Computed properties of Au2GaAlS4 (I-4)

Au2GaAlS4 was modelled from Au2InAlS4 (I-4; itself made from Ag2InAlS4 by substitution) by replacing In by Ga.

We optimised the atoms and lattice with plane-wave PBE in VASP, keeping the symmetry. For comparison we relaxed it with the machine-learned potential PET-OMat-S.

Computing times, on virtual CPUs of a shared server
Method | k-points | One run
PBE (VASP) | 6×6×6 | 1.8 min on 1 CPU
PET-OMat-S | n/a | under 1 s on 1 CPU
One run is the wall time to compute the 8-atom cell from scratch, at fixed geometry with those k-points, plus any analysis of its bands, orbitals and charges, which differs between methods.

A machine-learned potential finds that this structure, once disturbed, distorts and gains at least 56 meV per atom. The formation energy's elemental references include the S8 molecule.

data_Au2GaAlS4
_symmetry_space_group_name_H-M 'I-4'
_symmetry_Int_Tables_number 82
_cell_length_a 5.667
_cell_length_b 5.667
_cell_length_c 10.719
_cell_angle_alpha 90
_cell_angle_beta 90
_cell_angle_gamma 90
loop_
_atom_site_label
_atom_site_fract_x
_atom_site_fract_y
_atom_site_fract_z
Al1 0.5 0 0.25
S1 0.283 0.2474 0.3736
Ga1 0 0 0
Au1 0 0.5 0.25
Au2 0 0 0.5

Al has 4 S at 2.29 Å; Ga has 4 S at 2.32 Å; Au has 4 S at 2.52 to 2.53 Å.

At 0 K, PET-OMat-S finds it unstable, with imaginary vibration at the zone centre (down to 33i cm⁻¹).

Property | PBE | PET-OMat-S
Band gap (eV) | 0.30 | n/a
Formation energy (eV/atom) | −0.470 | −0.482
Volume per atom (Å³) | 21.51 | 21.54
Harmonic-mean electron mass (m_e) | 0.082 | n/a
Harmonic-mean hole mass (m_e) | 0.21 | n/a

In PBE the gap is direct; the valence edge is mainly Au d and S p; the conduction edge is mainly S s and Au s.